NaHHfF6 (P1)

NaHHfF6 was derived from TlHSnF6 (P1) by replacing Sn by Hf, then replacing Tl by Na.

We optimised the atoms and lattice with plane-wave PBEsol in our DFT code. We then ran r2SCAN (GPAW) on the result. For comparison we relaxed it with the hybrid HSE06 (our DFT code).

Computing times, on virtual CPUs of a shared AMD EPYC server
Method | k-points | One run
PBEsol (our DFT code) | 6×5×5 | 52 s on 1 CPU
v2-sregTM (VASP) | 6×5×5 | not given
r2SCAN (GPAW) | 6×5×5 | not given
HSE06 (our DFT code) | 3×3×3 | 61 s on 1 CPU
One run is the wall time to compute the 9-atom cell from scratch, at fixed geometry with those k-points, plus any analysis of its bands, orbitals and charges, which differs between methods. Semilocal runs correct the energies, forces and stresses of HSE06 (our DFT code) for a coarse k-mesh, and a single run's time leaves them out.

The HSE06 k-mesh is coarse, which can put its gap about 0.05 eV off.

The crystal is triclinic (P1). Its primitive cell in extended XYZ format, in Å:
9
Lattice="4.9041 -0.6041 0.1035 -2.3219 5.1387 -0.0118 0.0283 -0.1794 5.1976" pbc="T T T"
H 0.573 2.455 1.678
F -0.551 1.984 1.583
F 1.114 1.334 4.11
F 1.616 2.757 1.781
F 1.901 0.124 1.573
F -1.447 3.399 3.786
F 3.46 -0.213 4.03
Hf 2.701 1.221 3.004
Na -2.207 5.024 0.171

Na has 6 F at 2.26 to 2.61 Å; Hf has 6 F at 1.92 to 2.24 Å.

Band gap (eV): PBEsol gives 7.20, HSE06 gives 9.30, r2SCAN gives 8.06
Formation energy (eV/atom): PBEsol gives −3.064, HSE06 gives −3.187
Volume per atom (Å³): PBEsol gives 13.75, HSE06 gives 14.26
Mean static permittivity: PBEsol gives 7.6
Bulk modulus (GPa): PBEsol gives 16, HSE06 gives 12
Harmonic-mean electron mass (m_e): PBEsol gives 0.610, HSE06 gives 0.613, r2SCAN gives 0.643
Mean electronic permittivity: PBEsol gives 2.03
Shear modulus (GPa): PBEsol gives 10, HSE06 gives 8

In PBEsol the gap is indirect; the valence edge is mainly F p. Local-orbital PBEsol in the program CP2K has no result, as its relaxation didn't settle in 14 steps. r2SCAN in our DFT code has no result, as its relaxation didn't settle in 14 steps.

At 0 K, PBEsol finds no imaginary vibration at the zone centre.